Relaxed structures: HfZrTi2O8

One point defect at a time was put into HfZrTi2O8: O vacancy (site 2 of 2); Ti vacancy (site 2 of 2); Zr-on-Ti antisite (site 2 of 2). The perfect cell has 36 atoms. Its lattice was held, and the atoms relaxed.

A neutral O vacancy (site 2 of 2) in HfZrTi2O8 (I-4m2), 36-atom cell, relaxed in PBE (GPAW):
35
Lattice="0 6.8295 0 6.8295 0 0 -3.4147 3.4147 -9.6257" pbc="T T T"
Hf -3.374 3.415 -9.603
O -1.223 3.415 -9.305
O 1.377 6.829 -8.464
O -1.284 6.829 -8.356
Ti 0.053 3.415 -8.012
Zr 3.43 6.829 -8.034
O 3.46 4.732 -7.673
O 3.46 8.927 -7.673
O 0.087 4.753 -6.796
O 0.087 8.906 -6.796
Ti 3.444 3.415 -6.423
Hf -0.026 6.829 -6.407
O 2.065 6.829 -6.076
O -2.107 6.829 -6.045
O 2.123 3.415 -5.169
O 4.77 3.415 -5.19
Zr 0.028 3.415 -4.805
Ti 3.379 6.829 -4.834
O -0.062 5.509 -4.413
O -0.062 8.15 -4.413
O 3.419 1.326 -3.6
O 3.419 5.504 -3.6
Hf 3.399 3.415 -3.204
Ti -0.139 6.829 -3.161
O 1.299 3.415 -2.865
O 5.478 3.415 -2.802
O 1.233 6.829 -1.985
O 5.446 6.829 -1.771
Zr 3.337 6.829 -1.656
Ti -0.006 3.415 -1.6
O 3.368 2.1 -1.267
O 3.368 4.73 -1.267
O 0.023 2.081 -0.369
O 0.023 4.748 -0.369
Ti 3.423 3.415 -0.015

A neutral Ti vacancy (site 2 of 2) in HfZrTi2O8 (I-4m2), 36-atom cell, spin-polarized, relaxed in PBE (GPAW):
{"group": "I-4m2", "cell": {"a": 6.829, "c": 19.251}, "sites": [["Hf", "2a", 0, 0, 0], ["Hf", "4e", 0, 0, 0.3311], ["O", "8i", 0, 0.1924, 0.2288], ["O", "8i", 0, 0.1933, 0.9008], ["O", "8i", 0, 0.1943, 0.5812], ["O", "8i", 0, 0.3055, 0.6863], ["O", "8i", 0, 0.3095, 0.0204], ["O", "8i", 0, 0.3099, 0.3485], ["Ti", "2d", 0, 0.5, 0.75], ["Ti", "4e", 0, 0, 0.1641], ["Ti", "4f", 0, 0.5, 0.0874], ["Zr", "2c", 0, 0.5, 0.25], ["Zr", "4f", 0, 0.5, 0.5727]]}

A neutral Zr-on-Ti antisite (site 2 of 2) in HfZrTi2O8 (I-4m2), 36-atom cell, relaxed in PBE (GPAW):
{"group": "I-4m2", "cell": {"a": 6.829, "c": 19.251}, "sites": [["Hf", "2a", 0, 0, 0], ["Hf", "4e", 0, 0, 0.3311], ["O", "8i", 0, 0.1932, 0.8974], ["O", "8i", 0, 0.1941, 0.2309], ["O", "8i", 0, 0.2002, 0.5699], ["O", "8i", 0, 0.3048, 0.6878], ["O", "8i", 0, 0.3048, 0.0199], ["O", "8i", 0, 0.3052, 0.3526], ["Ti", "2d", 0, 0.5, 0.75], ["Ti", "4e", 0, 0, 0.1666], ["Ti", "4f", 0, 0.5, 0.0835], ["Zr", "2b", 0, 0, 0.5], ["Zr", "2c", 0, 0.5, 0.25], ["Zr", "4f", 0, 0.5, 0.5873]]}
